Relaxed structures: Fe2Ir

Films of Fe2Ir with (100) faces were cut to different thicknesses. Each has the bulk's composition, and bare surfaces. The in-plane lattice was held at the bulk's, and all atoms relaxed.

Fe2Ir (C2/m), spin-polarized, relaxed in PBEsol (doubtful: it relaxed to a cell whose proportions differ from the given one's by over 8%):
{"group": "C2/m", "cell": {"a": 8.91, "b": 2.776, "c": 6.233, "beta": 110.83}, "sites": [["Fe", "4i", 0.0162, 0, 0.236], ["Fe", "4i", 0.1634, 0.5, 0.0608], ["Ir", "4i", 0.1619, 0.5, 0.6024]]}

The (100) surface of Fe2Ir (C2/m), 4.2 Å film, spin-polarized, relaxed in r2SCAN:
6
Lattice="2.8874 0 0 0 6.0339 0 0 0 15.7225" pbc="T T F"
Ir 0 1.268 6.44
Fe 0 4.761 6.505
Fe 1.444 3.012 7.637
Fe 1.444 5.988 8.085
Fe 0 4.239 9.218
Ir 0 1.698 9.283

The (100) surface of Fe2Ir (C2/m), 4.2 Å film, spin-polarized, relaxed in PBEsol:
6
Lattice="2.7755 0 0 0 6.2333 0 0 0 15.7225" pbc="T T F"
Fe 0 5.025 6.536
Ir 0 1.315 6.632
Fe 1.388 3.27 7.514
Fe 1.388 6.028 8.208
Ir 0 1.749 9.091
Fe 0 4.273 9.186

The (100) surface of Fe2Ir (C2/m), 8.3 Å film, spin-polarized, relaxed in r2SCAN:
12
Lattice="2.8874 0 0 0 6.0339 0 0 0 19.8867" pbc="T T F"
Ir 0 1.399 6.321
Fe 0 4.659 6.349
Fe 1.444 3.031 7.613
Fe 1.444 5.971 7.764
Ir 0 1.576 9.211
Fe 0 4.434 9.172
Fe 1.444 3.032 10.715
Ir 1.444 5.89 10.676
Fe 0 1.495 12.123
Fe 0 4.435 12.273
Fe 1.444 2.807 13.538
Ir 1.444 0.034 13.565

The (100) surface of Fe2Ir (C2/m), 8.3 Å film, spin-polarized, relaxed in PBEsol:
12
Lattice="2.7755 0 0 0 6.2333 0 0 0 19.8867" pbc="T T F"
Fe 0 4.93 6.516
Ir 0 1.352 6.638
Fe 1.388 3.22 7.61
Fe 1.388 6.042 8.048
Fe 0 4.465 9.2
Ir 0 1.718 9.25
Ir 1.388 5.995 10.637
Fe 1.388 3.248 10.687
Fe 0 1.671 11.839
Fe 0 4.493 12.277
Ir 1.388 0.127 13.248
Fe 1.388 2.782 13.37

The (100) surface of Fe2Ir (C2/m), 12.5 Å film, spin-polarized, relaxed in r2SCAN:
18
Lattice="2.8874 0 0 0 6.0339 0 0 0 24.0509" pbc="T T F"
Ir 0 1.37 6.196
Fe 0 4.639 6.208
Fe 1.444 3.017 7.482
Fe 1.444 5.937 7.642
Fe 0 4.422 9.041
Ir 0 1.552 9.054
Fe 1.444 3.005 10.564
Ir 1.444 5.897 10.577
Fe 0 1.532 11.981
Fe 0 4.401 12.07
Ir 1.444 0.035 13.474
Fe 1.444 2.927 13.487
Fe 0 1.51 15.01
Ir 0 4.38 14.997
Fe 1.444 6.029 16.409
Fe 1.444 2.915 16.569
Fe 0 1.293 17.843
Ir 0 4.563 17.855

The (100) surface of Fe2Ir (C2/m), 12.5 Å film, spin-polarized, relaxed in PBEsol:
18
Lattice="2.7755 0 0 0 6.2333 0 0 0 24.0509" pbc="T T F"
Fe 0 4.935 6.494
Ir 0 1.347 6.634
Fe 1.388 3.221 7.605
Fe 1.388 6.027 8.036
Ir 0 1.703 9.229
Fe 0 4.452 9.203
Ir 1.388 6.041 10.648
Fe 1.388 3.195 10.677
Fe 0 1.622 11.885
Fe 0 4.507 12.166
Ir 1.388 0.087 13.403
Fe 1.388 2.933 13.374
Fe 0 1.677 14.848
Ir 0 4.425 14.822
Fe 1.388 0.102 16.015
Fe 1.388 2.907 16.446
Ir 0 4.782 17.417
Fe 0 1.193 17.557

The (100) surface of Fe2Ir (C2/m), 16.7 Å film, spin-polarized, relaxed in r2SCAN:
24
Lattice="2.8874 0 0 0 6.0339 0 0 0 28.2151" pbc="T T F"
Ir 0 1.359 6.065
Fe 0 4.625 6.078
Fe 1.444 3.006 7.349
Fe 1.444 5.924 7.508
Ir 0 1.541 8.921
Fe 0 4.409 8.909
Fe 1.444 2.99 10.432
Ir 1.444 5.886 10.44
Fe 0 1.518 11.854
Fe 0 4.379 11.937
Ir 1.444 0.006 13.319
Fe 1.444 2.916 13.355
Fe 0 1.482 14.86
Ir 0 4.393 14.896
Fe 1.444 0.019 16.278
Fe 1.444 2.88 16.362
Fe 0 1.408 17.783
Ir 0 4.547 17.775
Ir 1.444 2.857 19.294
Fe 1.444 6.023 19.306
Fe 0 4.508 20.707
Fe 0 1.392 20.866
Fe 1.444 5.807 22.137
Ir 1.444 3.039 22.15

The (100) surface of Fe2Ir (C2/m), 16.7 Å film, spin-polarized, relaxed in PBEsol:
24
Lattice="2.7755 0 0 0 6.2333 0 0 0 28.2151" pbc="T T F"
Fe 0 4.934 6.496
Ir 0 1.346 6.631
Fe 1.388 3.22 7.602
Fe 1.388 6.027 8.036
Ir 0 1.699 9.226
Fe 0 4.454 9.201
Ir 1.388 6.04 10.65
Fe 1.388 3.195 10.669
Fe 0 1.628 11.88
Fe 0 4.493 12.156
Ir 1.388 0.075 13.38
Fe 1.388 2.922 13.379
Fe 0 1.622 14.836
Ir 0 4.469 14.835
Fe 1.388 0.051 16.059
Fe 1.388 2.916 16.335
Fe 0 1.349 17.547
Ir 0 4.737 17.565
Fe 1.388 0.09 19.014
Ir 1.388 2.845 18.989
Fe 0 4.75 20.18
Fe 0 1.323 20.613
Ir 1.388 3.198 21.584
Fe 1.388 5.843 21.72
